Relaxed structures: CdTe

Biaxial strain was applied to CdTe in the (110) plane. Positive strain is tensile. The atoms and the rest of the lattice relaxed, so that the only stress is the imposed one.

CdTe (F-43m), relaxed in AM05+SOC (VASP):
{"group": "F-43m", "cell": {"a": 6.528}, "sites": [["Cd", "4a", 0, 0, 0], ["Te", "4d", 0.25, 0.25, 0.75]]}

CdTe (F-43m), -0.5% biaxial strain in the (110) plane, relaxed in PBEsol (Quantum ESPRESSO):
{"group": "Imm2", "cell": {"a": 4.575, "b": 4.619, "c": 6.47}, "sites": [["Cd", "2a", 0, 0, 0.001], ["Te", "2b", 0, 0.5, 0.249]]}

CdTe (F-43m), -0.5% biaxial strain in the (110) plane, relaxed in AM05+SOC (VASP):
{"group": "Imm2", "cell": {"a": 4.593, "b": 4.636, "c": 6.495}, "sites": [["Cd", "2a", 0, 0, 0.9991], ["Te", "2b", 0, 0.5, 0.7509]]}

CdTe (F-43m), -0.5% biaxial strain in the (110) plane, relaxed in r2SCAN+D4 (VASP):
{"group": "Imm2", "cell": {"a": 4.594, "b": 4.64, "c": 6.498}, "sites": [["Cd", "2a", 0, 0, 0.001], ["Te", "2b", 0, 0.5, 0.249]]}

CdTe (F-43m), -1% biaxial strain in the (110) plane, relaxed in PBEsol (Quantum ESPRESSO):
{"group": "Imm2", "cell": {"a": 4.552, "b": 4.641, "c": 6.437}, "sites": [["Cd", "2a", 0, 0, 0.002], ["Te", "2b", 0, 0.5, 0.248]]}

CdTe (F-43m), -1% biaxial strain in the (110) plane, relaxed in AM05+SOC (VASP):
{"group": "Imm2", "cell": {"a": 4.57, "b": 4.657, "c": 6.463}, "sites": [["Cd", "2a", 0, 0, 0.0019], ["Te", "2b", 0, 0.5, 0.2481]]}

CdTe (F-43m), -1.5% biaxial strain in the (110) plane, relaxed in PBEsol (Quantum ESPRESSO):
{"group": "Imm2", "cell": {"a": 4.529, "b": 4.664, "c": 6.404}, "sites": [["Cd", "2a", 0, 0, 0.0031], ["Te", "2b", 0, 0.5, 0.2469]]}

CdTe (F-43m), -1.5% biaxial strain in the (110) plane, relaxed in AM05+SOC (VASP):
{"group": "Imm2", "cell": {"a": 4.547, "b": 4.679, "c": 6.43}, "sites": [["Cd", "2a", 0, 0, 0.9971], ["Te", "2b", 0, 0.5, 0.7529]]}

CdTe (F-43m), -1.5% biaxial strain in the (110) plane, relaxed in r2SCAN+D4 (VASP):
{"group": "Imm2", "cell": {"a": 4.548, "b": 4.686, "c": 6.432}, "sites": [["Cd", "2a", 0, 0, 0.9968], ["Te", "2b", 0, 0.5, 0.7532]]}

CdTe (F-43m), -1.5% biaxial strain in the (110) plane, other dimensions held, relaxed in PBEsol (Quantum ESPRESSO):
{"group": "Imm2", "cell": {"a": 4.529, "b": 4.598, "c": 6.404}, "sites": [["Cd", "2a", 0, 0, 0.0017], ["Te", "2b", 0, 0.5, 0.2483]]}

CdTe (F-43m), -1.5% biaxial strain in the (110) plane, other dimensions held, relaxed in AM05+SOC (VASP):
{"group": "Imm2", "cell": {"a": 4.547, "b": 4.616, "c": 6.43}, "sites": [["Cd", "2a", 0, 0, 0.9984], ["Te", "2b", 0, 0.5, 0.7516]]}

CdTe (F-43m), -1.5% biaxial strain in the (110) plane, other dimensions held, relaxed in r2SCAN+D4 (VASP):
{"group": "Imm2", "cell": {"a": 4.548, "b": 4.618, "c": 6.432}, "sites": [["Cd", "2a", 0, 0, 0.9983], ["Te", "2b", 0, 0.5, 0.7517]]}
